Relaxed structures: ZnSiP2

The amount of Pb in ZnSiP2 was varied, by putting it in place of one Si atom in cells of 40 and 16 atoms. In each cell the atoms and the lattice relaxed.

ZnSiP2 (I-42d), relaxed in LAK (VASP):
{"group": "I-42d", "cell": {"a": 5.433, "c": 10.535}, "sites": [["P", "8d", 0.2285, 0.75, 0.625], ["Si", "4b", 0, 0, 0.5], ["Zn", "4a", 0, 0, 0]]}

Pb substituting for Si in ZnSiP2 (I-42d), 10% Pb, relaxed in HSE06 (VASP):
{"group": "I-4", "cell": {"a": 12.139, "c": 10.572}, "sites": [["P", "8g", 0.0391, 0.3561, 0.3777], ["P", "8g", 0.0445, 0.8405, 0.6229], ["P", "8g", 0.0585, 0.8424, 0.1431], ["P", "8g", 0.0586, 0.3449, 0.8732], ["P", "8g", 0.2465, 0.7511, 0.3791], ["Pb", "2a", 0, 0, 0], ["Si", "2c", 0, 0.5, 0.25], ["Si", "8g", 0.1021, 0.6991, 0.5008], ["Si", "8g", 0.1036, 0.2036, 0.7436], ["Zn", "2b", 0, 0, 0.5], ["Zn", "2d", 0, 0.5, 0.75], ["Zn", "8g", 0.0982, 0.6971, 0.0014], ["Zn", "8g", 0.1024, 0.2019, 0.2578]]}

Pb substituting for Si in ZnSiP2 (I-42d), 10% Pb, relaxed in PBEsol (Quantum ESPRESSO):
{"group": "I-4", "cell": {"a": 12.032, "c": 10.554}, "sites": [["P", "8g", 0.0412, 0.355, 0.3779], ["P", "8g", 0.0456, 0.8428, 0.6229], ["P", "8g", 0.0566, 0.346, 0.8731], ["P", "8g", 0.0574, 0.8395, 0.1436], ["P", "8g", 0.249, 0.7499, 0.379], ["Pb", "2a", 0, 0, 0], ["Si", "2c", 0, 0.5, 0.25], ["Si", "8g", 0.1023, 0.6993, 0.5007], ["Si", "8g", 0.1036, 0.2036, 0.7436], ["Zn", "2b", 0, 0, 0.5], ["Zn", "2d", 0, 0.5, 0.75], ["Zn", "8g", 0.0978, 0.6971, 0.0011], ["Zn", "8g", 0.1028, 0.2019, 0.258]]}

Pb substituting for Si in ZnSiP2 (I-42d), 10% Pb, relaxed in r2SCAN (VASP):
{"group": "I-4", "cell": {"a": 12.084, "c": 10.577}, "sites": [["P", "8g", 0.0403, 0.3554, 0.3778], ["P", "8g", 0.0451, 0.8417, 0.6229], ["P", "8g", 0.0574, 0.3454, 0.8733], ["P", "8g", 0.0582, 0.8406, 0.1435], ["P", "8g", 0.2478, 0.7503, 0.379], ["Pb", "2a", 0, 0, 0], ["Si", "2c", 0, 0.5, 0.25], ["Si", "8g", 0.1022, 0.699, 0.5007], ["Si", "8g", 0.1036, 0.2037, 0.7435], ["Zn", "2b", 0, 0, 0.5], ["Zn", "2d", 0, 0.5, 0.75], ["Zn", "8g", 0.0983, 0.6972, 0.0014], ["Zn", "8g", 0.1023, 0.2016, 0.2578]]}

Pb substituting for Si in ZnSiP2 (I-42d), 25% Pb, relaxed in HSE06 (VASP):
16
Lattice="2.739 2.7388 -5.3759 2.739 2.7388 5.3759 5.4843 -5.4839 0" pbc="T T T"
P 4.103 1.223 -4.201
P 6.751 -1.369 -3.983
Si 5.483 -2.743 -2.668
Zn 2.741 -0.002 -2.677
P 6.864 -3.979 -1.335
P 4.101 -1.508 -1.335
P 9.45 -1.321 -1.237
P 6.993 1.311 -1.237
Zn 5.465 -5.437 0.003
Si 8.192 -2.675 0.002
Zn 5.5 -0.05 0.003
Si 8.252 2.665 0.002
P 4.117 1.513 1.175
P 6.953 -1.379 1.393
Zn 5.483 -2.743 2.657
Pb 2.741 -0.002 2.683

Pb substituting for Si in ZnSiP2 (I-42d), 25% Pb, relaxed in PBEsol (Quantum ESPRESSO):
16
Lattice="2.716 2.7155 -5.3564 2.716 2.7155 5.3564 5.4397 -5.4386 0" pbc="T T T"
P 4.032 1.21 -4.188
P 6.725 -1.358 -3.97
Si 5.438 -2.721 -2.66
Zn 2.718 -0.002 -2.662
P 6.808 -3.978 -1.331
P 4.067 -1.464 -1.331
P 9.369 -1.278 -1.227
P 6.939 1.266 -1.227
Zn 5.423 -5.388 0.002
Si 8.125 -2.657 0.003
Zn 5.452 -0.054 0.002
Si 8.182 2.645 0.003
P 4.119 1.502 1.168
P 6.867 -1.369 1.386
Zn 5.438 -2.721 2.644
Pb 2.718 -0.002 2.675

Pb substituting for Si in ZnSiP2 (I-42d), 25% Pb, relaxed in r2SCAN (VASP):
16
Lattice="2.7286 2.7284 -5.3728 2.7286 2.7284 5.3728 5.4642 -5.4639 0" pbc="T T T"
P 4.069 1.216 -4.203
P 6.743 -1.363 -3.98
Si 5.462 -2.734 -2.667
Zn 2.73 -0.002 -2.679
P 6.839 -3.981 -1.335
P 4.086 -1.486 -1.335
P 9.409 -1.297 -1.23
P 6.973 1.287 -1.23
Zn 5.446 -5.416 0.002
Si 8.161 -2.667 0.003
Zn 5.479 -0.052 0.002
Si 8.221 2.656 0.003
P 4.121 1.509 1.17
P 6.91 -1.376 1.393
Zn 5.462 -2.734 2.657
Pb 2.73 -0.002 2.684

Pb substituting for Si in ZnSiP2 (I-42d), 25% Pb, relaxed in WC (ABINIT):
16
Lattice="2.7184 2.7179 -5.3636 2.7184 2.7179 5.3636 5.4449 -5.4438 0" pbc="T T T"
P 4.035 1.208 -4.197
P 6.732 -1.359 -3.975
Si 5.443 -2.724 -2.663
Zn 2.72 -0.002 -2.666
P 6.815 -3.982 -1.333
P 4.071 -1.466 -1.333
P 9.374 -1.276 -1.226
P 6.948 1.264 -1.226
Zn 5.429 -5.394 0.002
Si 8.132 -2.658 0.003
Zn 5.457 -0.054 0.002
Si 8.191 2.646 0.003
P 4.125 1.506 1.167
P 6.872 -1.37 1.389
Zn 5.443 -2.724 2.647
Pb 2.72 -0.002 2.679

Pb substituting for Si in ZnSiP2 (I-42d), 25% Pb, relaxed in LAK (VASP):
16
Lattice="2.7618 2.764 -5.4265 2.7618 2.764 5.4265 5.5346 -5.539 0" pbc="T T T"
P 4.143 1.216 -4.257
P 6.815 -1.386 -4.017
Si 5.532 -2.772 -2.697
Zn 2.765 -0.003 -2.714
P 6.93 -4.009 -1.352
P 4.133 -1.536 -1.352
P 9.523 -1.329 -1.229
P 7.065 1.312 -1.229
Zn 5.532 -5.491 -0.001
Si 8.26 -2.693 0.004
Zn 5.532 -0.054 -0.001
Si 8.327 2.676 0.004
P 4.148 1.543 1.169
P 7.011 -1.395 1.409
Zn 5.532 -2.772 2.699
Pb 2.765 -0.003 2.712
